Relaxed structures from a DFT study of interstitial O in AlN (P63mc)

They can include metastable forms, forms that only their symmetry keeps from distorting, and reference structures, such as a clean host or a free molecule. Many lattices were held, and may come from another functional.

A supercell with the defect (36 Al, 36 N and 1 O atoms, charge -2), relaxed in r2SCAN:
73
Lattice="9.3154 0 0 4.6577 8.0673 0 0 0 9.952" pbc="T T T"
Al 4.653 4.484 0.013
Al 10.873 4.484 0.013
Al 12.42 7.165 0.013
Al 3.105 1.652 0.057
Al 6.331 7.24 0.057
Al 9.194 7.24 0.058
O 3.104 0 0.727
N 6.206 1.789 1.898
N 9.321 1.789 1.898
N 4.65 4.486 1.918
N 7.763 4.487 1.898
N 10.876 4.486 1.918
N 12.42 7.161 1.918
N 3.106 1.923 2.048
N 6.097 7.105 2.048
N 9.428 7.105 2.048
Al 1.592 0.873 2.467
Al 4.62 0.874 2.468
Al 7.763 0.885 2.476
Al 3.106 3.642 2.548
Al 6.201 3.59 2.476
Al 9.325 3.59 2.476
Al 4.608 6.245 2.548
Al 10.917 6.245 2.548
Al 7.763 6.318 2.468
N 1.547 0.899 4.392
N 4.664 0.899 4.392
N 7.763 0.885 4.376
N 3.105 3.62 4.445
N 6.201 3.591 4.376
N 9.325 3.591 4.376
N 4.627 6.256 4.445
N 7.763 6.267 4.392
N 10.899 6.256 4.445
Al 3.105 1.801 4.946
Al 6.203 7.166 4.946
Al 9.323 7.166 4.947
Al 6.215 1.795 4.952
Al 9.312 1.795 4.952
Al 4.658 4.481 5.028
Al 7.763 4.476 4.952
Al 10.868 4.481 5.028
Al 12.421 7.171 5.028
N 3.105 1.797 6.841
N 6.234 1.806 6.831
N 9.292 1.806 6.831
N 7.763 4.454 6.831
N 6.206 7.168 6.841
N 9.319 7.168 6.841
N 4.661 4.48 6.918
N 10.865 4.479 6.918
N 12.421 7.174 6.918
Al 1.535 0.906 7.419
Al 4.675 0.906 7.419
Al 7.763 6.254 7.419
Al 7.763 0.906 7.476
Al 3.105 3.561 7.512
Al 6.22 3.58 7.476
Al 9.306 3.58 7.476
Al 4.678 6.286 7.512
Al 10.847 6.286 7.512
N 1.441 0.961 9.245
N 4.77 0.96 9.245
N 7.762 6.145 9.245
N 7.763 0.899 9.371
N 3.105 3.554 9.399
N 6.213 3.583 9.371
N 9.312 3.583 9.372
N 4.684 6.29 9.399
N 10.841 6.289 9.399
Al 6.22 1.797 9.941
Al 9.306 1.798 9.941
Al 7.763 4.47 9.941

A supercell with the defect (96 Al, 96 N and 1 O atoms, charge -2), relaxed in r2SCAN:
193
Lattice="12.4205 0 0 6.2102 10.7565 0 0 0 14.928" pbc="T T T"
Al 9.315 1.791 0.013
Al 4.646 4.463 0.013
Al 7.761 4.483 0.013
Al 10.87 4.483 0.013
Al 13.985 4.463 0.013
Al 6.221 7.19 0.013
Al 12.41 7.19 0.013
Al 15.525 7.171 0.012
Al 13.951 9.86 0.013
Al 17.1 9.86 0.013
Al 3.105 1.65 0.069
Al 7.885 9.931 0.068
Al 10.745 9.931 0.069
O 3.104 -0.001 0.755
N 6.206 1.79 1.899
N 9.315 1.792 1.915
N 12.425 1.789 1.899
N 4.665 4.504 1.916
N 7.762 4.482 1.915
N 10.868 4.482 1.914
N 13.965 4.504 1.916
N 6.194 7.152 1.916
N 9.315 7.176 1.899
N 12.436 7.153 1.916
N 15.525 7.17 1.918
N 13.996 9.855 1.916
N 17.054 9.855 1.916
N 3.105 1.939 2.055
N 7.635 9.786 2.054
N 10.995 9.787 2.055
Al 1.595 0.872 2.467
Al 4.617 0.873 2.468
Al 7.752 0.891 2.489
Al 10.879 0.891 2.489
Al 6.2 3.579 2.489
Al 9.315 3.586 2.491
Al 12.431 3.579 2.489
Al 3.105 3.663 2.546
Al 4.658 6.274 2.5
Al 7.764 6.287 2.489
Al 10.867 6.287 2.489
Al 13.972 6.274 2.5
Al 6.143 8.925 2.547
Al 12.488 8.925 2.547
Al 9.315 9.013 2.466
Al 15.525 8.965 2.5
N 1.548 0.9 4.402
N 4.664 0.9 4.403
N 7.765 0.894 4.396
N 10.867 0.894 4.396
N 3.105 3.631 4.446
N 6.209 3.588 4.396
N 9.316 3.586 4.393
N 12.422 3.588 4.396
N 4.655 6.276 4.405
N 7.76 6.275 4.396
N 10.871 6.275 4.396
N 13.976 6.276 4.405
N 6.171 8.942 4.447
N 12.46 8.941 4.447
N 9.316 8.958 4.402
N 15.526 8.961 4.405
Al 3.105 1.804 4.943
Al 7.753 9.855 4.943
Al 10.877 9.855 4.943
Al 6.206 1.79 4.972
Al 9.315 1.793 4.973
Al 12.426 1.79 4.972
Al 4.664 4.491 4.999
Al 7.763 4.482 4.973
Al 10.868 4.482 4.973
Al 13.967 4.491 4.998
Al 6.205 7.161 4.999
Al 9.315 7.177 4.971
Al 12.425 7.161 4.999
Al 15.525 7.171 4.992
Al 13.984 9.861 4.999
Al 17.067 9.861 4.999
N 3.105 1.798 6.863
N 6.216 1.796 6.876
N 9.315 1.795 6.874
N 12.413 1.796 6.876
N 4.664 4.488 6.893
N 7.765 4.48 6.874
N 10.865 4.48 6.874
N 13.966 4.488 6.893
N 6.207 7.162 6.893
N 9.315 7.163 6.876
N 12.422 7.162 6.893
N 15.525 7.171 6.894
N 7.757 9.857 6.863
N 10.872 9.857 6.863
N 13.981 9.862 6.893
N 17.069 9.862 6.893
Al 1.555 0.895 7.44
Al 4.656 0.895 7.44
Al 9.315 8.966 7.44
Al 7.766 0.898 7.466
Al 10.865 0.898 7.466
Al 3.105 3.585 7.457
Al 6.213 3.587 7.466
Al 9.315 3.586 7.464
Al 12.418 3.587 7.466
Al 4.658 6.275 7.487
Al 7.763 6.271 7.466
Al 10.868 6.271 7.466
Al 13.973 6.275 7.487
Al 6.21 8.964 7.457
Al 12.42 8.964 7.457
Al 15.525 8.964 7.487
N 1.549 0.899 9.338
N 4.662 0.899 9.338
N 9.316 8.96 9.338
N 7.77 0.894 9.358
N 10.862 0.894 9.358
N 3.105 3.591 9.354
N 6.211 3.593 9.358
N 9.316 3.586 9.362
N 12.42 3.593 9.358
N 4.656 6.276 9.381
N 7.758 6.271 9.358
N 10.874 6.271 9.358
N 13.975 6.276 9.381
N 6.206 8.962 9.354
N 12.425 8.962 9.354
N 15.526 8.962 9.381
Al 3.105 1.793 9.934
Al 6.215 1.796 9.935
Al 12.415 1.796 9.935
Al 9.315 7.165 9.935
Al 7.763 9.86 9.934
Al 10.868 9.86 9.934
Al 9.315 1.792 9.96
Al 4.655 4.478 9.965
Al 7.762 4.482 9.96
Al 10.868 4.482 9.96
Al 13.976 4.478 9.965
Al 6.212 7.176 9.965
Al 12.418 7.176 9.965
Al 15.525 7.171 9.976
Al 13.968 9.86 9.965
Al 17.083 9.859 9.965
N 3.105 1.792 11.812
N 6.234 1.806 11.809
N 12.396 1.806 11.809
N 9.315 7.142 11.809
N 7.762 9.86 11.812
N 10.867 9.86 11.812
N 9.315 1.793 11.853
N 4.654 4.477 11.862
N 7.763 4.481 11.852
N 10.867 4.481 11.852
N 13.976 4.477 11.862
N 6.211 7.176 11.861
N 12.418 7.176 11.861
N 15.525 7.171 11.868
N 13.967 9.859 11.862
N 17.083 9.859 11.862
Al 1.535 0.906 12.407
Al 4.675 0.906 12.407
Al 7.759 0.899 12.449
Al 10.871 0.899 12.449
Al 6.211 3.581 12.449
Al 12.42 3.581 12.449
Al 7.767 6.276 12.449
Al 10.864 6.276 12.449
Al 9.315 8.944 12.406
Al 3.105 3.558 12.477
Al 9.315 3.586 12.45
Al 4.661 6.273 12.461
Al 13.97 6.273 12.461
Al 6.234 8.978 12.477
Al 12.396 8.978 12.477
Al 15.525 8.967 12.461
N 1.439 0.963 14.231
N 4.771 0.962 14.232
N 9.316 8.832 14.23
N 7.784 0.899 14.345
N 10.848 0.899 14.345
N 6.223 3.602 14.345
N 9.316 3.586 14.35
N 12.409 3.602 14.345
N 7.755 6.256 14.345
N 10.877 6.256 14.345
N 3.106 3.549 14.366
N 4.66 6.274 14.355
N 13.972 6.274 14.355
N 6.242 8.982 14.366
N 12.39 8.983 14.366
N 15.526 8.966 14.355
Al 6.228 1.803 14.917
Al 12.403 1.803 14.917
Al 9.315 7.151 14.917

A supercell with the defect (36 Al, 36 N and 1 O atoms, charge -2), relaxed in HSE06 with r2SCAN's correction to the forces for the k-mesh:
73
Lattice="9.3133 0 0 4.6567 8.0656 0 0 0 9.9491" pbc="T T T"
Al 4.652 4.484 0.009
Al 10.871 4.484 0.009
Al 12.418 7.164 0.009
Al 3.105 1.653 0.055
Al 6.329 7.239 0.055
Al 9.192 7.239 0.055
O 3.104 0 0.732
N 6.201 1.787 1.893
N 9.316 1.787 1.893
N 4.646 4.483 1.913
N 7.758 4.485 1.893
N 10.871 4.483 1.913
N 12.415 7.158 1.913
N 3.102 1.923 2.043
N 6.092 7.101 2.042
N 9.425 7.101 2.043
Al 1.592 0.873 2.46
Al 4.617 0.873 2.461
Al 7.761 0.886 2.471
Al 3.104 3.642 2.543
Al 6.199 3.59 2.47
Al 9.322 3.59 2.47
Al 4.606 6.244 2.543
Al 10.915 6.244 2.543
Al 7.761 6.319 2.461
N 1.549 0.902 4.385
N 4.665 0.902 4.385
N 7.763 0.887 4.371
N 3.107 3.623 4.44
N 6.201 3.593 4.371
N 9.325 3.593 4.371
N 4.628 6.258 4.44
N 7.763 6.269 4.385
N 10.899 6.258 4.44
Al 3.104 1.801 4.94
Al 6.213 1.795 4.946
Al 9.31 1.795 4.946
Al 7.761 4.477 4.946
Al 6.201 7.166 4.94
Al 9.321 7.165 4.94
Al 4.657 4.481 5.023
Al 10.865 4.481 5.023
Al 12.418 7.17 5.023
N 3.102 1.794 6.834
N 6.229 1.803 6.825
N 9.288 1.803 6.825
N 7.758 4.452 6.825
N 6.202 7.165 6.834
N 9.314 7.165 6.834
N 4.657 4.477 6.912
N 10.859 4.477 6.912
N 12.415 7.171 6.912
Al 1.535 0.906 7.414
Al 4.673 0.906 7.414
Al 7.76 6.253 7.414
Al 7.761 0.906 7.469
Al 3.104 3.561 7.506
Al 6.217 3.579 7.469
Al 9.304 3.579 7.469
Al 4.677 6.285 7.506
Al 10.844 6.285 7.506
N 1.445 0.962 9.24
N 4.769 0.962 9.24
N 7.763 6.148 9.24
N 7.764 0.902 9.364
N 3.107 3.556 9.392
N 6.214 3.585 9.365
N 9.312 3.585 9.365
N 4.685 6.291 9.392
N 10.841 6.291 9.392
Al 6.218 1.798 9.934
Al 9.304 1.798 9.934
Al 7.761 4.471 9.934

A supercell with the defect (36 Al, 36 N and 1 O atoms, charge -2), relaxed in PBEsol with r2SCAN's correction to the forces for the k-mesh:
73
Lattice="9.3391 0 0 4.6695 8.0879 0 0 0 9.9644" pbc="T T T"
Al 4.664 4.497 0.007
Al 10.901 4.497 0.007
Al 12.452 7.183 0.007
Al 3.113 1.663 0.058
Al 6.341 7.256 0.057
Al 9.222 7.256 0.058
O 3.111 -0.001 0.762
N 6.218 1.791 1.897
N 9.343 1.791 1.897
N 4.659 4.496 1.915
N 7.78 4.499 1.897
N 10.901 4.495 1.915
N 12.449 7.178 1.915
N 3.111 1.936 2.047
N 6.1 7.116 2.046
N 9.459 7.117 2.047
Al 1.602 0.872 2.455
Al 4.626 0.873 2.457
Al 7.783 0.888 2.472
Al 6.216 3.6 2.472
Al 9.348 3.6 2.472
Al 7.782 6.343 2.455
Al 3.113 3.659 2.551
Al 4.612 6.258 2.551
Al 10.951 6.258 2.551
N 1.554 0.904 4.387
N 4.678 0.905 4.388
N 7.785 0.889 4.377
N 6.218 3.603 4.377
N 9.352 3.603 4.377
N 7.785 6.287 4.387
N 3.116 3.635 4.451
N 4.639 6.274 4.451
N 10.93 6.274 4.451
Al 3.113 1.806 4.942
Al 9.336 1.8 4.95
Al 7.783 4.49 4.95
Al 6.219 7.186 4.942
Al 9.346 7.186 4.942
Al 6.23 1.8 4.95
Al 4.671 4.493 5.033
Al 10.894 4.493 5.033
Al 12.452 7.192 5.033
N 3.11 1.799 6.843
N 6.246 1.808 6.836
N 9.314 1.808 6.835
N 7.779 4.465 6.835
N 6.219 7.185 6.843
N 9.339 7.185 6.843
N 4.67 4.489 6.926
N 10.889 4.489 6.926
N 12.449 7.191 6.926
Al 1.54 0.908 7.422
Al 4.685 0.907 7.423
Al 7.782 6.272 7.422
Al 7.782 0.91 7.481
Al 3.112 3.569 7.516
Al 6.235 3.589 7.481
Al 9.329 3.589 7.481
Al 4.69 6.303 7.516
Al 10.873 6.303 7.516
N 1.455 0.962 9.257
N 4.776 0.96 9.258
N 7.784 6.173 9.258
N 7.785 0.904 9.38
N 3.116 3.563 9.408
N 6.231 3.595 9.381
N 9.339 3.596 9.381
N 4.7 6.31 9.407
N 10.869 6.31 9.408
Al 9.331 1.802 9.95
Al 6.234 1.802 9.95
Al 7.782 4.484 9.95
